Crystal record: Mn2V4Si5 (Ibam)

The starting structure is that of V6Si5 (Ibam), with the V on one of its sites replaced by Mn.

Method
VASP relaxed the atoms and the lattice in PBE, with PBE PAW potentials (Si, V_pv, Mn_pv), a 520 eV cutoff, Gaussian smearing of 0.1 eV and 6×6×6 k-points along the computed cell's own vectors. The spins are collinear and spin–orbit coupling is left out, so no moment has an orbital part. An atom's moment is the part within a sphere round it, so the atoms' moments needn't add up to the cell's. In a test, such moments on V to Ni lay typically 0.2 to 0.4 μB from measured ordered moments. In a test, a search of spin orders like the one below ended with antiparallel spins for three in four known antiferromagnets, and with parallel ones for seven in eight ferromagnets.

Computing times, on virtual CPUs of a shared Intel Xeon server
Method | k-points | Work | Runs | Total CPU time
PBE (VASP) | 6×6×6 | 1 cell of 22 atoms, relaxed | 11 | 12 h
A total includes any relaxation, mostly from another method's geometry, and further runs for band edges, spin states, other properties or references, whose cells and meshes can differ.

The PBE formation energy is against the pure elements, each relaxed by the same method, and has no fitted corrections. In a test on known compounds, such values lay typically 0.05 eV per atom from measured enthalpies, and over 0.18 in one case of ten. It doesn't show whether the crystal is stable against other compounds.

Structure
The crystal is orthorhombic (Ibam). Its 22-atom cell in extended XYZ format, in Å:
22
Lattice="0 0 4.8082 7.323 0 0 -3.6615 8.2108 2.4041" pbc="T T T"
Si 0 0 1.202
Si 0 0 3.606
Si 2.211 4.676 2.404
Si 1.45 3.535 4.808
Si -1.45 3.535 2.404
Si 5.112 4.676 4.808
Si 2.908 1.008 2.404
Si 0.753 7.203 4.808
Si -0.753 7.203 2.404
Si 4.415 1.008 4.808
V 0 5.188 6.01
V 3.662 3.022 3.606
V 3.662 3.022 1.202
V 0 5.188 3.606
V 1.805 7.062 2.404
V 1.857 1.149 4.808
V 5.466 1.149 2.404
V -1.805 7.062 4.808
Mn 0.835 2.526 2.404
Mn 2.826 5.685 4.808
Mn 4.497 5.685 2.404
Mn -0.835 2.526 4.808

Spin moments in μB, in the same order of atoms:
PBE: 0.00 0.00 0.02 −0.02 −0.02 0.02 0.00 0.00 0.00 0.00 0.05 −0.05 −0.05 0.05 0.11 −0.11 −0.11 0.11 2.81 −2.81 −2.81 2.81

Results
Net spin moment of the 22-atom cell: PBE gives 0.00 μB
Formation energy: PBE gives −0.392 eV/atom
Volume: PBE gives 13.14 Å³ per atom

In PBE the state given has antiparallel spins that cancel, and no gap or one of under 0.1 eV. Its spins started with sizes of 4 μB on Mn. The crystal was first relaxed from a start with parallel spins, and two other patterns of signs were then tried at that geometry. The lower lay 17 meV per atom of Mn below the first state, so it was relaxed in its turn and is the one given. The first had antiparallel spins that don't cancel, with a net moment of 10.35 μB for this cell. An order that wasn't tried may lie lower. The relaxation kept the symmetry of the atoms and their starting spins. Any distortions of under 0.02 Å were then averaged out.